Relaxed structures: Si3N4

In Si3N4, one Si atom in 12 (site 2 of 2) was replaced by Al, Ge or In. All runs used one cell of 28 atoms, in which the atoms and the lattice relaxed.

Al substituting for Si (site 2 of 2) in Si3N4 (P31c), 1 in 12, spin-polarized, relaxed in PBE (VASP):
28
Lattice="0.006 -0.0015 5.6543 7.898 -0.011 0.0082 3.9394 6.804 0.0023" pbc="T T T"
N 7.887 4.515 0.831
Si 9.269 3.479 1.117
Si 6.287 3.867 1.13
Si 8.095 6.225 1.114
N 10.558 4.664 1.326
N 6.436 6.761 1.329
N 6.68 2.212 1.401
N 5.621 4.483 2.649
N 9.12 2.642 2.661
N 8.926 6.472 2.659
N 7.88 0.016 2.776
Si 7.592 1.777 2.785
Si 10.478 5.66 2.77
Si 5.581 6.221 2.753
N 3.967 2.256 3.631
Si 4.162 0.538 3.94
Si 2.379 2.919 3.939
Si 5.341 3.31 3.927
N 2.481 0.054 4.119
N 6.648 2.205 4.131
N 2.75 4.629 4.146
N 4.91 0.248 5.468
N 1.737 2.343 5.483
N 5.134 4.105 5.49
Si 1.687 0.583 5.583
Al 6.538 1.108 5.614
Si 3.664 5.046 5.593
N 4.019 6.741 5.601

Ge substituting for Si (site 2 of 2) in Si3N4 (P31c), 1 in 12, relaxed in PBE (VASP):
28
Lattice="0.0035 0.0002 5.6852 7.8646 -0.0036 0.0049 3.9292 6.7886 0.0027" pbc="T T T"
N 7.86 4.512 0.832
Si 9.231 3.472 1.125
Si 6.262 3.886 1.137
Si 8.076 6.21 1.13
N 10.517 4.656 1.332
N 6.421 6.749 1.337
N 6.634 2.206 1.406
N 9.068 2.637 2.67
N 5.612 4.472 2.669
N 8.908 6.477 2.665
N 7.851 0.015 2.786
Si 7.566 1.74 2.79
Si 10.459 5.652 2.78
Si 5.563 6.217 2.772
N 3.94 2.261 3.654
Si 4.143 0.552 3.941
Si 2.351 2.914 3.961
Si 5.297 3.32 3.953
N 6.618 2.202 4.146
N 2.483 0.04 4.154
N 2.727 4.621 4.172
N 4.905 0.262 5.491
N 1.715 2.336 5.511
N 5.113 4.113 5.521
Si 1.685 0.579 5.615
Ge 6.533 1.121 5.635
Si 3.631 5.038 5.623
N 4.003 6.729 5.628
